Computed properties of PdGaO2 (R-3m)

The starting structure is a calculated one from the Alexandria database (agm003123482).

The geometry is from r2SCAN (our DFT code, 500 eV cutoff) under symmetry constraints. Values from PBEsol (our DFT code) and the machine-learned potential SevenNet-0 follow a separate relaxation.

Computing times, on virtual CPUs of a shared AMD EPYC server
Method | k-points | One run
r2SCAN (our DFT code) | 15×15×15 | 58 s on 1 CPU
r2SCAN (VASP) | 15×15×15 | not given
PBEsol (our DFT code) | 15×15×15 | 37 s on 1 CPU
r2SCAN (our DFT code, second run) | 15×15×15 | 33 s on 1 CPU
HSE06 (our DFT code) | 14×14×14 | 30 s on 12 CPUs
SevenNet-0 | n/a | under 1 s on 1 CPU
PBEsol+DMFT (w2dynamics) | 14×14×14 | not given
One run is the wall time to compute the 4-atom cell from scratch, at fixed geometry with those k-points, plus any analysis of its bands, orbitals and charges, which differs between methods. DMFT's k-points and times are for primitive cells, which can have fewer atoms, and one run covers its bands and all the iterations of its loop.

The density of states is a broadened average over interpolated bands, and can be 20% or more from the value at the Fermi level itself.

The crystal is trigonal (R-3m). Its primitive cell in extended XYZ format, in Å:
4
Lattice="1.4642 2.5361 0 -1.4642 2.5361 0 0 -1.6908 6.0747" pbc="T T T"
O 0 0 2.023
O 0 3.382 4.052
Ga 0 1.691 3.037
Pd 0 0 0

At 0 K, PBEsol finds no imaginary vibration at the zone centre.

Property | r2SCAN | PBEsol | SevenNet-0
Formation energy (eV/atom) | −1.431 | −1.297 | −1.232
Volume per atom (Å³) | 11.28 | 11.21 | 11.70
Bulk modulus (GPa) | n/a | 187 | 170
Density of states at E_F (states/eV per atom) | 0.11 | 0.12 | n/a
Shear modulus (GPa) | n/a | 77 | 62
Debye temperature from elasticity (K) | n/a | 470 | 426
Highest phonon at Γ (cm⁻¹) | n/a | 708 | 637

It has no band gap in r2SCAN, and the states at the Fermi level are mainly Pd d. It has none in HSE06 either. Dynamical mean-field theory (PBEsol+DMFT in w2dynamics; U = 5.2 eV and J = 0.7 eV on Pd d; a static U of 8 eV on O p) describes the paramagnet at 600 K. Such results depend on U and J, and some true Mott insulators stay metals. The paramagnet is a Fermi liquid. It has a mass enhancement of 1.3 and no large unscreened d moment.